Relaxed structures: Ca2LaNi

In Ca2LaNi, every Ca atom was replaced by Sc, Sr or Y. Each began in the structure of Ca2LaNi, and the atoms and the lattice relaxed within its symmetry.

Ca2LaNi (P4mm), relaxed in LDA (VASP):
{"group": "P4mm", "cell": {"a": 3.484, "c": 9.19}, "sites": [["Ca", "1a", 0, 0, 0.9977], ["Ca", "1b", 0.5, 0.5, 0.322], ["La", "1a", 0, 0, 0.6509], ["Ni", "1b", 0.5, 0.5, 0.8056]]}

Ca2LaNi (P4mm), relaxed in r2SCAN+rVV10 (our DFT code):
{"group": "P4mm", "cell": {"a": 3.562, "c": 9.61}, "sites": [["Ca", "1a", 0, 0, 0.995], ["Ca", "1b", 0.5, 0.5, 0.3199], ["La", "1a", 0, 0, 0.6543], ["Ni", "1b", 0.5, 0.5, 0.8071]]}

Ca2LaNi (P4mm), relaxed in vdW-DF-cx (SIESTA):
{"group": "P4mm", "cell": {"a": 3.522, "c": 9.315}, "sites": [["Ca", "1a", 0, 0, 0.9994], ["Ca", "1b", 0.5, 0.5, 0.3221], ["La", "1a", 0, 0, 0.6485], ["Ni", "1b", 0.5, 0.5, 0.8062]]}

Sc2LaNi (P4mm), relaxed in PBEsol (our DFT code):
{"group": "P4mm", "cell": {"a": 3.313, "c": 8.143}, "sites": [["La", "1a", 0, 0, 0.6169], ["Ni", "1b", 0.5, 0.5, 0.8614], ["Sc", "1a", 0, 0, 0.0098], ["Sc", "1b", 0.5, 0.5, 0.2882]]}

Sc2LaNi (P4mm), relaxed in LDA (VASP):
{"group": "P4mm", "cell": {"a": 3.275, "c": 7.995}, "sites": [["La", "1a", 0, 0, 0.6153], ["Ni", "1b", 0.5, 0.5, 0.8625], ["Sc", "1a", 0, 0, 0.0106], ["Sc", "1b", 0.5, 0.5, 0.2878]]}

Sc2LaNi (P4mm), relaxed in r2SCAN+rVV10 (our DFT code):
{"group": "P4mm", "cell": {"a": 3.325, "c": 8.389}, "sites": [["La", "1a", 0, 0, 0.6205], ["Ni", "1b", 0.5, 0.5, 0.8636], ["Sc", "1a", 0, 0, 0.0064], ["Sc", "1b", 0.5, 0.5, 0.2857]]}

Sc2LaNi (P4mm), relaxed in TM (VASP):
{"group": "P4mm", "cell": {"a": 3.329, "c": 8.274}, "sites": [["La", "1a", 0, 0, 0.6193], ["Ni", "1b", 0.5, 0.5, 0.8587], ["Sc", "1a", 0, 0, 0.01], ["Sc", "1b", 0.5, 0.5, 0.2881]]}

Sc2LaNi (P4mm), relaxed in vdW-DF-cx (SIESTA):
{"group": "P4mm", "cell": {"a": 3.32, "c": 8.122}, "sites": [["La", "1a", 0, 0, 0.614], ["Ni", "1b", 0.5, 0.5, 0.8657], ["Sc", "1a", 0, 0, 0.0095], ["Sc", "1b", 0.5, 0.5, 0.287]]}

Sr2LaNi (P4mm), relaxed in PBEsol (our DFT code):
{"group": "P4mm", "cell": {"a": 3.662, "c": 9.909}, "sites": [["La", "1a", 0, 0, 0.657], ["Ni", "1b", 0.5, 0.5, 0.7898], ["Sr", "1a", 0, 0, 0.9924], ["Sr", "1b", 0.5, 0.5, 0.337]]}

Sr2LaNi (P4mm), relaxed in LDA (VASP):
{"group": "P4mm", "cell": {"a": 3.602, "c": 9.718}, "sites": [["La", "1a", 0, 0, 0.6563], ["Ni", "1b", 0.5, 0.5, 0.7901], ["Sr", "1a", 0, 0, 0.9933], ["Sr", "1b", 0.5, 0.5, 0.3366]]}

Sr2LaNi (P4mm), relaxed in r2SCAN+rVV10 (our DFT code):
{"group": "P4mm", "cell": {"a": 3.692, "c": 10.203}, "sites": [["La", "1a", 0, 0, 0.6601], ["Ni", "1b", 0.5, 0.5, 0.7923], ["Sr", "1a", 0, 0, 0.9894], ["Sr", "1b", 0.5, 0.5, 0.3344]]}

Sr2LaNi (P4mm), relaxed in vdW-DF-cx (SIESTA):
{"group": "P4mm", "cell": {"a": 3.636, "c": 9.782}, "sites": [["La", "1a", 0, 0, 0.6535], ["Ni", "1b", 0.5, 0.5, 0.7906], ["Sr", "1a", 0, 0, 0.9955], ["Sr", "1b", 0.5, 0.5, 0.3366]]}

Y2LaNi (P4mm), relaxed in PBEsol (our DFT code):
{"group": "P4mm", "cell": {"a": 3.465, "c": 8.705}, "sites": [["La", "1a", 0, 0, 0.631], ["Ni", "1b", 0.5, 0.5, 0.8331], ["Y", "1a", 0, 0, 0.0046], ["Y", "1b", 0.5, 0.5, 0.3076]]}

Y2LaNi (P4mm), relaxed in LDA (VASP):
{"group": "P4mm", "cell": {"a": 3.419, "c": 8.554}, "sites": [["La", "1a", 0, 0, 0.6294], ["Ni", "1b", 0.5, 0.5, 0.8341], ["Y", "1a", 0, 0, 0.0056], ["Y", "1b", 0.5, 0.5, 0.3072]]}

Y2LaNi (P4mm), relaxed in r2SCAN+rVV10 (our DFT code):
{"group": "P4mm", "cell": {"a": 3.481, "c": 9.032}, "sites": [["La", "1a", 0, 0, 0.6357], ["Ni", "1b", 0.5, 0.5, 0.8352], ["Y", "1a", 0, 0, 0.9997], ["Y", "1b", 0.5, 0.5, 0.3056]]}

Y2LaNi (P4mm), relaxed in vdW-DF-cx (SIESTA):
{"group": "P4mm", "cell": {"a": 3.462, "c": 8.652}, "sites": [["La", "1a", 0, 0, 0.6268], ["Ni", "1b", 0.5, 0.5, 0.8375], ["Y", "1a", 0, 0, 0.0051], ["Y", "1b", 0.5, 0.5, 0.3067]]}

Sr2LaNi (P4mm), held on the lattice of Ca2LaNi, relaxed in r2SCAN (our DFT code):
{"group": "P4mm", "cell": {"a": 3.581, "c": 9.667}, "sites": [["La", "1a", 0, 0, 0.6546], ["Ni", "1b", 0.5, 0.5, 0.7941], ["Sr", "1a", 0, 0, 0.995], ["Sr", "1b", 0.5, 0.5, 0.3326]]}

Sr2LaNi (P4mm), held on the lattice of Ca2LaNi, relaxed in PBEsol (our DFT code):
{"group": "P4mm", "cell": {"a": 3.537, "c": 9.389}, "sites": [["La", "1a", 0, 0, 0.6511], ["Ni", "1b", 0.5, 0.5, 0.7923], ["Sr", "1a", 0, 0, 0.9981], ["Sr", "1b", 0.5, 0.5, 0.3347]]}

Sr2LaNi (P4mm), held on the lattice of Ca2LaNi, relaxed in LDA (VASP):
{"group": "P4mm", "cell": {"a": 3.484, "c": 9.191}, "sites": [["La", "1a", 0, 0, 0.6496], ["Ni", "1b", 0.5, 0.5, 0.792], ["Sr", "1a", 0, 0, 0.9995], ["Sr", "1b", 0.5, 0.5, 0.3351]]}

Sr2LaNi (P4mm), held on the lattice of Ca2LaNi, relaxed in r2SCAN+rVV10 (our DFT code):
{"group": "P4mm", "cell": {"a": 3.562, "c": 9.61}, "sites": [["La", "1a", 0, 0, 0.654], ["Ni", "1b", 0.5, 0.5, 0.7943], ["Sr", "1a", 0, 0, 0.9953], ["Sr", "1b", 0.5, 0.5, 0.3326]]}

Sr2LaNi (P4mm), held on the lattice of Ca2LaNi, relaxed in TM (VASP):
{"group": "P4mm", "cell": {"a": 3.554, "c": 9.47}, "sites": [["La", "1a", 0, 0, 0.6509], ["Ni", "1b", 0.5, 0.5, 0.7944], ["Sr", "1a", 0, 0, 0.9977], ["Sr", "1b", 0.5, 0.5, 0.3332]]}

Sr2LaNi (P4mm), held on the lattice of Ca2LaNi, relaxed in vdW-DF-cx (SIESTA):
{"group": "P4mm", "cell": {"a": 3.522, "c": 9.316}, "sites": [["La", "1a", 0, 0, 0.648], ["Ni", "1b", 0.5, 0.5, 0.7918], ["Sr", "1a", 0, 0, 0.0007], ["Sr", "1b", 0.5, 0.5, 0.3357]]}
